Relaxed structures: AuCuSn2

Biaxial strain was applied to AuCuSn2 in the (10-10) plane. Positive strain is tensile. The atoms and the rest of the lattice relaxed, so that the only stress is the imposed one.

AuCuSn2 (P-3m1), -1.5% biaxial strain in the (10-10) plane, relaxed in PBEsol (VASP):
{"group": "C2/m", "cell": {"a": 7.473, "b": 4.168, "c": 5.155, "beta": 90.27}, "sites": [["Au", "2a", 0, 0, 0], ["Cu", "2c", 0, 0, 0.5], ["Sn", "4i", 0.1713, 0.5, 0.7292]]}

AuCuSn2 (P-3m1), +1.5% biaxial strain in the (10-10) plane, relaxed in PBEsol (VASP):
{"group": "C2/m", "cell": {"a": 7.199, "b": 4.295, "c": 5.312, "beta": 90.21}, "sites": [["Au", "2a", 0, 0, 0], ["Cu", "2c", 0, 0, 0.5], ["Sn", "4i", 0.1622, 0.5, 0.2716]]}

AuCuSn2 (P-3m1), +3% biaxial strain in the (10-10) plane, relaxed in PBEsol (VASP):
{"group": "C2/m", "cell": {"a": 7.089, "b": 4.358, "c": 5.391, "beta": 90.42}, "sites": [["Au", "2a", 0, 0, 0], ["Cu", "2c", 0, 0, 0.5], ["Sn", "4i", 0.1583, 0.5, 0.271]]}

AuCuSn2 (P-3m1), +3% biaxial strain in the (10-10) plane, other dimensions held, relaxed in PBEsol (VASP):
{"group": "C2/m", "cell": {"a": 7.329, "b": 4.358, "c": 5.391, "beta": 90.0}, "sites": [["Au", "2a", 0, 0, 0], ["Cu", "2c", 0, 0, 0.5], ["Sn", "4i", 0.1628, 0.5, 0.27]]}
